LiSi2C4 (Amm2)

This crystal was built from LiGe2C4 (Amm2; itself made from LiC6 by substitution) by replacing Ge by Si.

Method
We optimised the atoms and lattice with plane-wave PBE in GPAW, keeping the symmetry. For comparison we relaxed it with the machine-learned potential PET-OMAD-S.

Computing times, on virtual CPUs of a shared server
Method | k-points | One run
PBE (GPAW) | 10×8×8 | 1.9 min on 2 CPUs
PET-OMAD-S | n/a | under 1 s on 1 CPU
One run is the wall time to compute the 7-atom cell from scratch, at fixed geometry with those k-points, plus any analysis of its bands, orbitals and charges, which differs between methods.

The cell's proportions changed by 27% as it relaxed. A machine-learned potential finds that this structure, once disturbed, distorts and gains at least 154 meV per atom. The density of states is a broadened average over interpolated bands, and can be 20% or more from the value at the Fermi level itself. The formation energy's elemental references include diamond-cubic C.

Structure
The crystal is orthorhombic (Amm2). Its primitive cell in extended XYZ format, in Å:
7
Lattice="3.8841 0 0 0 2.4967 4.4954 0 -2.4967 4.4954" pbc="T T T"
Li 0 0 0.325
C 1.942 -1.751 5.722
C 1.942 0.738 4.659
C 1.942 -0.738 4.659
C 1.942 1.751 5.722
Si 1.942 -1.425 2.943
Si 1.942 1.425 2.943

Stability
At 0 K, PET-OMAD-S finds it unstable, with imaginary vibration at the zone centre (down to 45i cm⁻¹). In PBE it is unstable against its elements.

Properties
Property | PBE | PET-OMAD-S
Formation energy (eV/atom) | 0.395 | 0.393
Volume per atom (Å³) | 12.46 | 12.11
Density of states at E_F (states/eV per atom) | 0.18 | n/a

It has no band gap in PBE, and the states at the Fermi level are mainly C p and Si p. The tight-binding model GFN1-xTB has no result, as it relaxes the crystal to another structure.